Crystal record: Y4TiN5 (I4/m)

This crystal was built from Y4HfN5 (I4) by replacing Hf by Ti.

VASP relaxed the cell in r2SCAN, with PBE PAW potentials (N, Ti_sv, Y_sv), a 520 eV cutoff, Gaussian smearing of 0.1 eV. A copy was also relaxed with PBEsol (VASP), the machine-learned potential PET-MAD-S 1.6 and BEEF-vdW (VASP).

Computing times, on virtual CPUs of a shared Intel Xeon server
Method | k-points | One run
r2SCAN (VASP) | 8×8×8 | 2.7 min on 6 CPUs
PBEsol (VASP) | 8×8×8 | 3.7 min on 2 CPUs
BEEF-vdW (VASP) | 8×8×8 | 4.5 min on 8 CPUs
HSE06 (VASP) | 8×8×8 | 3.9 h on 16 CPUs
PET-MAD-S 1.6 | n/a | under 1 s on 1 CPU
One run is the wall time to compute the 10-atom cell from scratch, at fixed geometry with those k-points, plus any analysis of its bands, orbitals and charges, which differs between methods. HSE06 (VASP) takes its exact exchange from every second k-point along each axis.

A machine-learned potential finds that this structure, once disturbed, distorts and gains at least 20 meV per atom. BEEF-vdW is a GGA with nonlocal correlation for dispersion forces, fitted with surface chemistry in mind. The density of states is a broadened average over interpolated bands, and can be 20% or more from the value at the Fermi level itself.

The crystal is tetragonal (I4/m). Its primitive cell in extended XYZ format, in Å:
10
Lattice="-3.7532 3.7532 2.3968 3.7532 -3.7532 2.3968 3.7532 3.7532 -2.3968" pbc="T T T"
N 0 0 4.792
N 2.106 0.7 2.395
N 4.453 1.647 -0.002
N 1.647 3.054 -0.002
N -0.7 2.106 2.395
Y 2.23 0.755 -0.002
Y 0.755 5.276 -0.002
Y 1.523 2.998 2.395
Y 2.998 -1.523 2.395
Ti 0 0 2.395

Property | Method and value
Formation energy (eV/atom) | r2SCAN gives −1.912, PBEsol gives −1.809, PET-MAD-S 1.6 gives −1.903, BEEF-vdW gives −1.616
Volume per atom (Å³) | r2SCAN gives 13.51, PBEsol gives 13.16, PET-MAD-S 1.6 gives 13.67, BEEF-vdW gives 13.66
Bulk modulus (GPa) | PET-MAD-S 1.6 gives 162
Density of states at E_F (states/eV per atom) | r2SCAN gives 0.19, PBEsol gives 0.18, BEEF-vdW gives 0.21

It has no band gap in r2SCAN, and the states at the Fermi level are mainly Ti d and Y d. It has none in HSE06 either.

At 0 K, PET-MAD-S 1.6 finds it unstable, with imaginary vibration at the zone centre (down to 241i cm⁻¹).